Relaxed structures: TiNbC2

Biaxial strain was applied to TiNbC2 in the (001) plane. Positive strain is tensile. The atoms and the rest of the lattice relaxed, so that the only stress is the imposed one.

TiNbC2 (P4/mmm), +1.5% biaxial strain in the (001) plane, relaxed in PBEsol (Quantum ESPRESSO):
{"group": "P4/mmm", "cell": {"a": 3.146, "c": 4.348}, "sites": [["C", "1b", 0, 0, 0.5], ["C", "1c", 0.5, 0.5, 0], ["Nb", "1d", 0.5, 0.5, 0.5], ["Ti", "1a", 0, 0, 0]]}

TiNbC2 (P4/mmm), +3% biaxial strain in the (001) plane, relaxed in PBEsol (Quantum ESPRESSO):
{"group": "P4/mmm", "cell": {"a": 3.192, "c": 4.324}, "sites": [["C", "1b", 0, 0, 0.5], ["C", "1c", 0.5, 0.5, 0], ["Nb", "1d", 0.5, 0.5, 0.5], ["Ti", "1a", 0, 0, 0]]}

TiNbC2 (P4/mmm), +4.5% biaxial strain in the (001) plane, relaxed in PBEsol (Quantum ESPRESSO):
{"group": "P4/mmm", "cell": {"a": 3.239, "c": 4.3}, "sites": [["C", "1b", 0, 0, 0.5], ["C", "1c", 0.5, 0.5, 0], ["Nb", "1d", 0.5, 0.5, 0.5], ["Ti", "1a", 0, 0, 0]]}

TiNbC2 (P4/mmm), +4.5% biaxial strain in the (001) plane, other dimensions held, relaxed in PBEsol (Quantum ESPRESSO):
{"group": "P4/mmm", "cell": {"a": 3.239, "c": 4.374}, "sites": [["C", "1b", 0, 0, 0.5], ["C", "1c", 0.5, 0.5, 0], ["Nb", "1d", 0.5, 0.5, 0.5], ["Ti", "1a", 0, 0, 0]]}
